Relaxed structures: Ni3GeSi

The outermost plane of Ge on both faces of a (11-20) film of Ni3GeSi was replaced by Ti, V or Pd. The film has 20 atoms in its cell. They relaxed, at the in-plane lattice that an earlier step gave it.

A (11-20) film of Ni3GeSi, about 8 Å thick (on the ordered crystal's own axes), relaxed in PBEsol:
20
Lattice="4.8809 0 0 0 6.5585 0 0 0 18.68" pbc="T T F"
Ni 2.44 3.212 6.343
Si 2.44 0.974 6.501
Ge 0 3.436 6.577
Ni 1.23 5.475 6.674
Ni 3.651 5.475 6.674
Ni 1.206 2.188 8.32
Ni 3.675 2.188 8.32
Si 2.44 4.346 8.278
Ge 0 0.016 8.438
Ni 2.44 0.019 8.515
Ge 0 3.295 10.242
Ni 2.44 3.298 10.165
Si 2.44 1.067 10.402
Ni 1.206 5.467 10.36
Ni 3.675 5.467 10.36
Ni 1.23 2.195 12.006
Ni 3.651 2.195 12.006
Ge 0 0.156 12.103
Si 2.44 4.253 12.179
Ni 2.44 6.491 12.337

A (11-20) film of Ni3GeSi, about 8 Å thick (on the ordered crystal's own axes), relaxed in r2SCAN:
20
Lattice="4.8809 0 0 0 6.5585 0 0 0 18.68" pbc="T T F"
Ni 2.44 3.202 6.326
Si 2.44 0.969 6.498
Ge 0 3.437 6.547
Ni 1.231 5.473 6.671
Ni 3.65 5.473 6.671
Ni 1.204 2.196 8.31
Ni 3.677 2.196 8.31
Si 2.44 4.342 8.268
Ge 0 0.019 8.429
Ni 2.44 0.02 8.518
Ni 2.44 3.299 10.162
Ge 0 3.299 10.251
Si 2.44 1.063 10.412
Ni 1.204 5.476 10.37
Ni 3.677 5.476 10.37
Ni 1.231 2.194 12.009
Ni 3.65 2.194 12.009
Ge 0 0.157 12.133
Si 2.44 4.248 12.182
Ni 2.44 6.481 12.354

A (11-20) film of Ni3GeSi, about 8 Å thick (on the ordered crystal's own axes), with Ti for the outermost Ge, relaxed in PBEsol:
20
Lattice="4.8809 0 0 0 6.5585 0 0 0 18.995" pbc="T T F"
Ni 2.44 3.25 6.464
Si 2.44 1.052 6.629
Ti 0 3.303 6.746
Ni 1.231 5.437 6.794
Ni 3.65 5.437 6.794
Si 2.44 4.331 8.383
Ge 0 0.048 8.5
Ni 1.207 2.208 8.561
Ni 3.674 2.208 8.561
Ni 2.44 0.055 8.651
Ni 2.44 3.334 10.344
Ni 1.207 5.487 10.434
Ni 3.674 5.487 10.434
Ge 0 3.327 10.495
Si 2.44 1.051 10.612
Ti 0 0.023 12.249
Ni 1.231 2.158 12.201
Ni 3.65 2.158 12.201
Si 2.44 4.331 12.366
Ni 2.44 6.53 12.53

A (11-20) film of Ni3GeSi, about 8 Å thick (on the ordered crystal's own axes), with Ti for the outermost Ge, relaxed in r2SCAN:
20
Lattice="4.8809 0 0 0 6.5585 0 0 0 18.995" pbc="T T F"
Ni 2.44 3.25 6.448
Si 2.44 1.06 6.624
Ti 0 3.287 6.719
Ni 1.234 5.435 6.788
Ni 3.647 5.435 6.788
Si 2.44 4.325 8.37
Ge 0 0.05 8.488
Ni 1.207 2.214 8.556
Ni 3.674 2.214 8.556
Ni 2.44 0.057 8.65
Ni 2.44 3.336 10.345
Ni 1.207 5.493 10.439
Ni 3.674 5.493 10.439
Ge 0 3.329 10.507
Si 2.44 1.046 10.625
Ni 1.234 2.156 12.207
Ni 3.647 2.156 12.207
Ti 0 0.008 12.276
Si 2.44 4.339 12.371
Ni 2.44 6.529 12.547

A (11-20) film of Ni3GeSi, about 8 Å thick (on the ordered crystal's own axes), with V for the outermost Ge, spin-polarized, relaxed in PBEsol:
20
Lattice="4.8809 0 0 0 6.5585 0 0 0 18.995" pbc="T T F"
Ni 2.44 3.251 6.457
Si 2.44 1.05 6.663
V 0 3.404 6.828
Ni 1.231 5.44 6.801
Ni 3.65 5.44 6.801
Si 2.44 4.312 8.382
Ge 0 0.03 8.527
Ni 1.201 2.188 8.52
Ni 3.68 2.188 8.52
Ni 2.44 0.024 8.673
Ni 2.44 3.303 10.322
Ge 0 3.31 10.468
Ni 1.201 5.467 10.475
Ni 3.68 5.467 10.475
Si 2.44 1.033 10.613
V 0 0.124 12.167
Ni 1.231 2.161 12.194
Ni 3.65 2.161 12.194
Si 2.44 4.33 12.332
Ni 2.44 6.531 12.538

A (11-20) film of Ni3GeSi, about 8 Å thick (on the ordered crystal's own axes), with V for the outermost Ge, spin-polarized, relaxed in r2SCAN (doubtful):
20
Lattice="4.8809 0 0 0 6.5585 0 0 0 18.995" pbc="T T F"
Ni 2.44 3.268 6.456
Si 2.44 1.065 6.674
V 0 3.338 6.7
Ni 1.233 5.465 6.795
Ni 3.648 5.465 6.795
Si 2.44 4.32 8.371
Ge 0 0.023 8.526
Ni 1.204 2.179 8.523
Ni 3.677 2.179 8.523
Ni 2.44 0.025 8.682
Ni 2.44 3.304 10.313
Ge 0 3.302 10.469
Ni 1.204 5.459 10.472
Ni 3.677 5.459 10.472
Si 2.44 1.041 10.624
Ni 1.233 2.186 12.2
Ni 3.648 2.186 12.2
V 0 0.058 12.295
Si 2.44 4.345 12.32
Ni 2.44 6.547 12.538

A (11-20) film of Ni3GeSi, about 8 Å thick (on the ordered crystal's own axes), with Pd for the outermost Ge, relaxed in PBEsol:
20
Lattice="4.8809 0 0 0 6.5585 0 0 0 18.995" pbc="T T F"
Ni 2.44 3.275 6.426
Si 2.44 1.045 6.686
Pd 0 3.384 6.654
Ni 1.219 5.553 6.819
Ni 3.662 5.553 6.819
Si 2.44 4.293 8.358
Ni 1.219 2.122 8.5
Ni 3.662 2.122 8.5
Ge 0 6.558 8.646
Ni 2.44 6.54 8.702
Ge 0 3.279 10.349
Ni 2.44 3.261 10.293
Ni 1.219 5.401 10.495
Ni 3.662 5.401 10.495
Si 2.44 1.014 10.637
Ni 1.219 2.274 12.175
Ni 3.662 2.274 12.175
Pd 0 0.105 12.341
Si 2.44 4.324 12.309
Ni 2.44 6.554 12.569

A (11-20) film of Ni3GeSi, about 8 Å thick (on the ordered crystal's own axes), with Pd for the outermost Ge, relaxed in r2SCAN:
20
Lattice="4.8809 0 0 0 6.5585 0 0 0 18.995" pbc="T T F"
Ni 2.44 3.268 6.416
Pd 0 3.365 6.582
Si 2.44 1.038 6.679
Ni 1.217 5.544 6.82
Ni 3.664 5.544 6.82
Si 2.44 4.294 8.352
Ni 1.217 2.138 8.487
Ni 3.664 2.138 8.487
Ge 0 0.011 8.636
Ni 2.44 6.546 8.701
Ni 2.44 3.266 10.294
Ge 0 3.29 10.359
Ni 1.217 5.418 10.508
Ni 3.664 5.418 10.508
Si 2.44 1.015 10.643
Ni 1.217 2.264 12.175
Ni 3.664 2.264 12.175
Si 2.44 4.317 12.316
Pd 0 0.085 12.413
Ni 2.44 6.548 12.579
